Relaxed structures: LiNbO2

The amount of Na in LiNbO2 was varied, by putting it in place of one Li atom in cells of 32 and 16 atoms. In each cell the atoms and the lattice relaxed.

LiNbO2 (P63/mmc), relaxed in TM (VASP):
{"group": "P6_3/mmc", "cell": {"a": 2.902, "c": 10.398}, "sites": [["Li", "2a", 0, 0, 0], ["Nb", "2c", "1/3", "2/3", 0.25], ["O", "4f", "1/3", "2/3", 0.6216]]}

Na substituting for Li in LiNbO2 (P63/mmc), 12.5% Na, relaxed in r2SCAN (VASP):
{"group": "P-3m1", "cell": {"a": 5.824, "c": 10.57}, "sites": [["Li", "1b", 0, 0, 0.5], ["Li", "3e", 0, 0.5, 0], ["Li", "3f", 0, 0.5, 0.5], ["Na", "1a", 0, 0, 0], ["Nb", "2d", "1/3", "2/3", 0.7449], ["Nb", "6i", 0.1671, 0.3341, 0.2534], ["O", "2d", "1/3", "2/3", 0.1265], ["O", "2d", "1/3", "2/3", 0.3785], ["O", "6i", 0.1663, 0.3326, 0.621], ["O", "6i", 0.1707, 0.3414, 0.8702]]}

Na substituting for Li in LiNbO2 (P63/mmc), 12.5% Na, relaxed in PBEsol (VASP):
{"group": "P-3m1", "cell": {"a": 5.801, "c": 10.553}, "sites": [["Li", "1b", 0, 0, 0.5], ["Li", "3e", 0, 0.5, 0], ["Li", "3f", 0, 0.5, 0.5], ["Na", "1a", 0, 0, 0], ["Nb", "2d", "1/3", "2/3", 0.7444], ["Nb", "6i", 0.167, 0.334, 0.2537], ["O", "2d", "1/3", "2/3", 0.1273], ["O", "2d", "1/3", "2/3", 0.3781], ["O", "6i", 0.1662, 0.3324, 0.6213], ["O", "6i", 0.1707, 0.3415, 0.8692]]}

Na substituting for Li in LiNbO2 (P63/mmc), 12.5% Na, relaxed in TM (VASP):
{"group": "P-3m1", "cell": {"a": 5.824, "c": 10.552}, "sites": [["Li", "1b", 0, 0, 0.5], ["Li", "3e", 0, 0.5, 0], ["Li", "3f", 0, 0.5, 0.5], ["Na", "1a", 0, 0, 0], ["Nb", "2d", "1/3", "2/3", 0.7444], ["Nb", "6i", 0.1671, 0.3341, 0.2536], ["O", "2d", "1/3", "2/3", 0.1254], ["O", "2d", "1/3", "2/3", 0.3799], ["O", "6i", 0.1662, 0.3324, 0.6196], ["O", "6i", 0.1711, 0.3423, 0.871]]}

Na substituting for Li in LiNbO2 (P63/mmc), 25% Na, relaxed in r2SCAN (VASP):
16
Lattice="2.916 0 0 -1.458 2.5254 0 0 0 21.3785" pbc="T T T"
Na 0 0 0
O 1.458 0.842 1.577
Nb 0 1.684 2.892
O 1.458 0.842 4.213
Li 0 0 5.495
O 0 1.684 6.773
Nb 1.458 0.842 8.093
O 0 1.684 9.412
Li 0 0 10.689
O 1.458 0.842 11.966
Nb 0 1.684 13.286
O 1.458 0.842 14.605
Li 0 0 15.884
O 0 1.684 17.166
Nb 1.458 0.842 18.487
O 0 1.684 19.802

Na substituting for Li in LiNbO2 (P63/mmc), 25% Na, relaxed in PBEsol (VASP):
16
Lattice="2.9053 0 0 -1.4527 2.5161 0 0 0 21.3579" pbc="T T T"
Na 0 0 0
O 1.453 0.839 1.591
Nb 0 1.677 2.896
O 1.453 0.839 4.207
Li 0 0 5.492
O 0 1.677 6.773
Nb 1.453 0.839 8.085
O 0 1.677 9.396
Li 0 0 10.679
O 1.453 0.839 11.962
Nb 0 1.677 13.273
O 1.453 0.839 14.585
Li 0 0 15.865
O 0 1.677 17.15
Nb 1.453 0.839 18.461
O 0 1.677 19.767

Na substituting for Li in LiNbO2 (P63/mmc), 25% Na, relaxed in TM (VASP):
16
Lattice="2.9163 0 0 -1.4582 2.5256 0 0 0 21.3603" pbc="T T T"
Na 0 0 0
O 1.458 0.842 1.566
Nb 0 1.684 2.887
O 1.458 0.842 4.216
Li 0 0 5.467
O 0 1.684 6.742
Nb 1.458 0.842 8.074
O 0 1.684 9.407
Li 0 0 10.68
O 1.458 0.842 11.953
Nb 0 1.684 13.286
O 1.458 0.842 14.618
Li 0 0 15.894
O 0 1.684 17.144
Nb 1.458 0.842 18.473
O 0 1.684 19.794
